Computed properties of Pb2Ge5Si5 (Pm)

This crystal was modelled from Sn2Ge5Si5 (Pm; itself made from Ge by substitution) by replacing Sn by Pb.

How was it computed?
The geometry is from PBEsol (VASP, 520 eV cutoff) under symmetry constraints. Values from the machine-learned potential MACE-MPA-0 follow a separate relaxation.

Computing times, on virtual CPUs of a shared server
Method | k-points | One run
PBEsol (VASP) | 4×6×3 | 3.7 min on 2 CPUs
r2SCAN+rVV10 (VASP) | 4×6×3 | 5.2 min on 2 CPUs
PBE0 (VASP) | 2×4×2 | 16 min on 4 CPUs
MACE-MPA-0 | n/a | under 1 s on 1 CPU
One run is the wall time to compute the 12-atom cell from scratch, at fixed geometry with those k-points, plus any analysis of its bands, orbitals and charges, which differs between methods.

Where are the atoms?
data_Pb2Ge5Si5
_symmetry_space_group_name_H-M 'Pm'
_symmetry_Int_Tables_number 6
_cell_length_a 7.038
_cell_length_b 4.092
_cell_length_c 10.046
_cell_angle_alpha 90
_cell_angle_beta 90.13
_cell_angle_gamma 90
loop_
_atom_site_label
_atom_site_fract_x
_atom_site_fract_y
_atom_site_fract_z
Si1 0.3339 0 0.6878
Si2 0.9962 0 0.2423
Si3 0.8307 0.5 0.6857
Si4 0.6669 0 0.312
Si5 0.5046 0.5 0.2435
Ge1 0.9991 0 0.0024
Ge2 0.8335 0.5 0.923
Ge3 0.5008 0.5 0.004
Ge4 0.3348 0 0.9255
Ge5 0.1663 0.5 0.3128
Pb1 0.1666 0.5 0.5831
Pb2 0.6665 0 0.578

What does the calculation predict?
Method | Formation energy (eV/atom) | Volume per atom (Å³) | Bulk modulus (GPa)
PBEsol | 0.210 | 24.11 | n/a
MACE-MPA-0 | 0.195 | 24.76 | 62

It has no band gap in PBEsol.

What is known of its stability?
At 0 K, MACE-MPA-0 finds no imaginary vibration in a supercell of 24 atoms. In PBEsol it is unstable against its elements.